Relaxed structures: Al

Hydrostatic pressure was applied to Al. The atoms and the lattice relaxed at each pressure.

Al (Fm-3m), relaxed in PBE+D4 (VASP):
{"group": "Fm-3m", "cell": {"a": 3.984}, "sites": [["Al", "4a", 0, 0, 0]]}

Al (Fm-3m), at 5 GPa, relaxed in PBE+D4 (VASP):
{"group": "Fm-3m", "cell": {"a": 3.918}, "sites": [["Al", "4a", 0, 0, 0]]}

Al (Fm-3m), at 10 GPa, relaxed in PBE+D4 (VASP):
{"group": "Fm-3m", "cell": {"a": 3.864}, "sites": [["Al", "4a", 0, 0, 0]]}

Al (Fm-3m), at 15 GPa, relaxed in PBEsol (our DFT code):
{"group": "Fm-3m", "cell": {"a": 3.839}, "sites": [["Al", "4a", 0, 0, 0]]}

Al (Fm-3m), at 15 GPa, relaxed in PBE+D4 (VASP):
{"group": "Fm-3m", "cell": {"a": 3.818}, "sites": [["Al", "4a", 0, 0, 0]]}

Al (Fm-3m), at 15 GPa, relaxed in r2SCAN (our DFT code):
{"group": "Fm-3m", "cell": {"a": 3.833}, "sites": [["Al", "4a", 0, 0, 0]]}

Al (Fm-3m), at 20 GPa, relaxed in PBEsol (our DFT code):
{"group": "Fm-3m", "cell": {"a": 3.798}, "sites": [["Al", "4a", 0, 0, 0]]}

Al (Fm-3m), at 20 GPa, relaxed in PBE+D4 (VASP):
{"group": "Fm-3m", "cell": {"a": 3.778}, "sites": [["Al", "4a", 0, 0, 0]]}

Al (Fm-3m), at 20 GPa, relaxed in r2SCAN (our DFT code):
{"group": "Fm-3m", "cell": {"a": 3.793}, "sites": [["Al", "4a", 0, 0, 0]]}
